Crystal record: InGa5Sb3As3 (Pmm2)

InGa5Sb3As3 was modelled from InGa5P3As3 (Pmm2; itself made from GaAs by substitution) by replacing P by Sb.

Method
Structure relaxed by r2SCAN in the program VASP. Relaxed separately: PBEsol (VASP), the machine-learned potential SevenNet-0 and MS1 (VASP).

Computing times, on virtual CPUs of a shared Intel Xeon server
Method | k-points | One run
r2SCAN (VASP) | 6×2×4 | not given
PBEsol (VASP) | 6×2×4 | not given
SCAN (GPAW) | 6×2×4 | 3.8 min on 8 CPUs
MS1 (VASP) | 6×2×4 | not given
MN12-SX (VASP) | 3×1×2 | not given
HSE06 (VASP) | 10×4×6 | not given
SevenNet-0 | n/a | under 1 s on 1 CPU
One run is the wall time to compute the 12-atom cell from scratch, at fixed geometry with those k-points, plus any analysis of its bands, orbitals and charges, which differs between methods. HSE06 (VASP) takes its exact exchange from every second k-point along each axis.

The hardness isn't simulated, but is estimated as 0.151 times the shear modulus, by Teter's empirical rule. In tests on known covalent crystals, that was typically within 20% of the measured hardness, and at times 50% off. It leaves out the hardening of real samples by alloying, dopants and other defects. MS1 is a meta-GGA “made simple”, with one fitted parameter.

Properties
Property | r2SCAN | PBEsol | SevenNet-0 | MS1
Formation energy (eV/atom) | −0.292 | −0.165 | −0.209 | −0.200
Volume per atom (Å³) | 26.68 | 26.44 | 27.59 | 26.94
Bulk modulus (GPa) | 58 | 56 | 44 | n/a
Vickers hardness estimate (GPa) | 5.3 | 4.7 | 2.8 | n/a
Shear modulus (GPa) | 35 | 31 | 18 | n/a
Debye temperature from elasticity (K) | 280 | 265 | 206 | n/a

It has no band gap in r2SCAN. It has none in HSE06 either.

Stability
At 0 K, PBEsol finds no imaginary vibration at the zone centre.

Structure
The crystal is orthorhombic (Pmm2). Its primitive cell in POSCAR format:
InGa5Sb3As3
1.0
4.2206 0 0
0 12.7835 0
0 0 5.9347
Sb Ga As In
3 5 3 1
Direct
0 0.1872 0.2561
0.5 0 0.7197
0 0.8128 0.2561
0 0.6492 0.986
0.5 0.5 0.4882
0 0.3508 0.986
0.5 0.1869 0.5172
0.5 0.8131 0.5172
0.5 0.6528 0.7526
0 0.5 0.2499
0.5 0.3472 0.7526
0 0 0.0183

In has 4 Sb at 2.76 to 2.78 Å.